Magnetic moments of KNa3Ni4F12 (Pm)

The starting structure is that of KNa3Mg4F12 (Pm), with Mg replaced by Ni.

VASP relaxed the atoms and the lattice in PBE+U, with PBE PAW potentials (F, Na_pv, K_sv, Ni_pv), a 520 eV cutoff, Gaussian smearing of 0.05 eV, U = 6.2 eV on Ni d and 4×3×4 k-points along the computed cell's own vectors. r2SCAN was run once at that geometry, with no U, from the same starting spins. The spins are collinear and spin–orbit coupling is left out, so no moment has an orbital part. An atom's moment is the part within a sphere round it, so the atoms' moments needn't add up to the cell's. In a test, such moments on V to Ni lay typically 0.2 to 0.4 μB from measured ordered moments. In a test, a search of spin orders like the one below ended with antiparallel spins for three in four known antiferromagnets, and with parallel ones for seven in eight ferromagnets.

Computing times, on virtual CPUs of a shared server
Method | k-points | Work | Runs | Total CPU time
PBE+U (VASP) | 4×3×4 | 1 cell of 20 atoms, relaxed | 6 | 3.5 h
r2SCAN (VASP) | 4×3×4 | 1 cell of 20 atoms, fixed geometry | 1 | 76 min
A total includes any relaxation, mostly from another method's geometry, and further runs for band edges, spin states, other properties or references, whose cells and meshes can differ.

The PBE+U formation energy is against the pure elements, each relaxed by the same method but with no U on Ni. It includes the fitted corrections of Wang et al. (2021) that the Materials Project uses: −0.462 eV for each F and −2.541 eV for each Ni. In a test on known compounds, such values lay typically 0.05 eV per atom from measured enthalpies, and over 0.18 in one case of ten. It doesn't show whether the crystal is stable against other compounds.

Net spin moment of the 20-atom cell: PBE+U gives 0.00 μB, r2SCAN gives 0.00 μB
Formation energy: PBE+U gives −2.624 eV/atom
Volume: PBE+U gives 12.27 Å³ per atom

In PBE+U the state given has antiparallel spins that cancel, and a gap at the computed k-points. Its spins started with sizes of 3 μB on Ni. The crystal was first relaxed from a start with parallel spins, and two other patterns of signs were then tried at that geometry. The lower lay 31 meV per atom of Ni below the first state, so it was relaxed in its turn and is the one given. The first had parallel spins, with a net moment of 8.00 μB for this cell. An order that wasn't tried may lie lower. The relaxation kept the symmetry of the atoms and their starting spins. Any distortions of under 0.02 Å were then averaged out.

The crystal is monoclinic (Pm). Its 20-atom cell in JSON:
{"lattice_angstrom": [[5.5281, 0.0, 0.0287], [0.0, 7.9028, 0.0], [0.0087, 0.0, 5.6193]], "species": ["F", "F", "F", "F", "F", "F", "F", "F", "F", "F", "F", "F", "Na", "Na", "Na", "K", "Ni", "Ni", "Ni", "Ni"], "fractional": [[0.1964, 0.2968, 0.1985], [0.2902, 0.7335, 0.7116], [0.7926, 0.8027, 0.7916], [0.7025, 0.2077, 0.2957], [0.7926, 0.1973, 0.7916], [0.7025, 0.7923, 0.2957], [0.1964, 0.7032, 0.1985], [0.2902, 0.2665, 0.7116], [0.5854, 0.5, 0.9951], [0.953, 0.5, 0.5444], [0.4131, 0.0, 0.9944], [0.0847, 0.0, 0.4535], [0.0085, 0.5, 0.9589], [0.5046, 0.0, 0.5493], [0.9934, 0.0, 0.0382], [0.4944, 0.5, 0.4706], [0.0006, 0.2455, 0.4985], [0.4991, 0.7534, 0.0019], [0.0006, 0.7545, 0.4985], [0.4991, 0.2466, 0.0019]]}

Spin moments in μB, in the same order of atoms:
PBE+U: 0.00 0.00 0.00 0.00 0.00 0.00 0.00 0.00 0.00 0.00 0.00 0.00 0.00 0.00 0.00 0.00 1.83 1.83 −1.83 −1.83
r2SCAN: 0.00 0.00 0.00 0.00 0.00 0.00 0.00 0.00 0.00 0.00 0.00 0.00 0.00 0.00 0.00 0.00 1.73 1.73 −1.73 −1.73